Relaxed structures: WMoS3Se

Sheets with different numbers of (100) layers were taken from layered WMoS3Se, stacked as in the bulk. Indices refer to the conventional cell of the ordered crystal (Cm). Each sheet stands free in vacuum, and its atoms and in-plane lattice relaxed.

WMoS3Se (Cm), relaxed in r2SCAN+D3(BJ) (VASP):
{"group": "Cm", "cell": {"a": 25.727, "b": 3.202, "c": 5.542, "beta": 102.33}, "sites": [["Mo", "2a", 0.124, 0.5, 0.2892], ["Mo", "2a", 0.3739, 0.5, 0.2035], ["S", "2a", 0.0621, 0.5, 0.8956], ["S", "2a", 0.0631, 0, 0.3975], ["S", "2a", 0.1852, 0.5, 0.0175], ["S", "2a", 0.3119, 0, 0.9796], ["S", "2a", 0.3132, 0.5, 0.4803], ["S", "2a", 0.4354, 0, 0.1011], ["Se", "2a", 0.1919, 0, 0.5248], ["Se", "2a", 0.4417, 0.5, 0.6077], ["W", "2a", 0.1238, 0, 0.792], ["W", "2a", 0.3738, 0, 0.7113]]}

A sheet of WMoS3Se (Cm), 2 layers, relaxed in r2SCAN+D3(BJ) (VASP):
12
Lattice="5.544 0 0 0 3.2032 0 0 0 22.4384" pbc="T T F"
Se 3.69 0 6.426
S 0.916 1.602 6.59
Mo 1.823 0 8.132
W 4.637 1.602 8.137
S 3.691 0 9.659
S 0.921 1.602 9.694
Se 4.604 1.602 12.749
S 1.829 0 12.916
Mo 3.671 0 14.458
W 0.917 1.602 14.461
S 1.827 0 16.016
S 4.609 1.602 15.987
